Sr2CaSSe2 (C2/c)

Sr2CaSSe2 was built from Sr3SSe2 (Immm) by replacing 33.3% of the Sr by Ca in an ordered pattern.

Our DFT code relaxed the cell in r2SCAN, with our DFT code's soft PAW datasets, plane waves to 500 eV, Gaussian smearing of 0.02 eV. That geometry also served for the hybrid HSE06 (our DFT code). A copy was also relaxed with PBEsol (our DFT code).

Computing times, on virtual CPUs of a shared AMD EPYC server
Method | k-points | One run
r2SCAN (our DFT code) | 4×4×4 | 85 s on 1 CPU
PBEsol (our DFT code) | 4×4×4 | 49 s on 1 CPU
revTPSS (VASP) | 4×4×4 | not given
DD-RSH-CAM (VASP) | 3×3×2 | not given
HSE06 (our DFT code) | 3×3×2 | 51 s on 2 CPUs
One run is the wall time to compute the 12-atom cell from scratch, at fixed geometry with those k-points, plus any analysis of its bands, orbitals and charges, which differs between methods. One run of DD-RSH-CAM (VASP) leaves out the run for its permittivity.

The formation energy's elemental references include the S8 molecule.

The crystal is monoclinic (C2/c). Its primitive cell in fractional coordinates:
a, b, c = 7.462, 7.462, 7.445 Å; α, β, γ = 80.48°, 99.52°, 59.91°
S 0.75 0.25 0.25
S 0.25 0.75 0.75
Se 0.4102 0.9318 0.2514
Se 0.9318 0.4102 0.7486
Se 0.0898 0.5682 0.2486
Se 0.5682 0.0898 0.7514
Sr 0.9987 0.9987 0
Sr 0.5013 0.5013 0.5
Sr 0.8391 0.8391 0.5
Sr 0.6609 0.6609 0
Ca 0.3386 0.3386 0
Ca 0.1614 0.1614 0.5

Sr has 2 S at 2.99 to 3.04 and 4 Se at 3.07 to 3.12 Å; Ca has 2 S at 3.00 and 4 Se at 2.97 to 3.03 Å.

Property | r2SCAN | HSE06 | PBEsol
Band gap (eV) | 2.64 | 3.11 | 2.00
Formation energy (eV/atom) | −2.382 | n/a | −2.099
Volume per atom (Å³) | 28.20 | n/a | 27.21
Mean static permittivity | 11.3 | n/a | 12.2
Bulk modulus (GPa) | n/a | n/a | 50
Harmonic-mean hole mass (m_e) | 0.54 | n/a | 0.46

In r2SCAN the gap is indirect; the valence edge is mainly Se p; the conduction edge is mainly Sr d and Ca d.

At 0 K, r2SCAN finds no imaginary vibration at the zone centre. Its r2SCAN energy of mixing from Sr3SSe2 and Ca3SSe2 in the Immm structure is +14 meV/atom.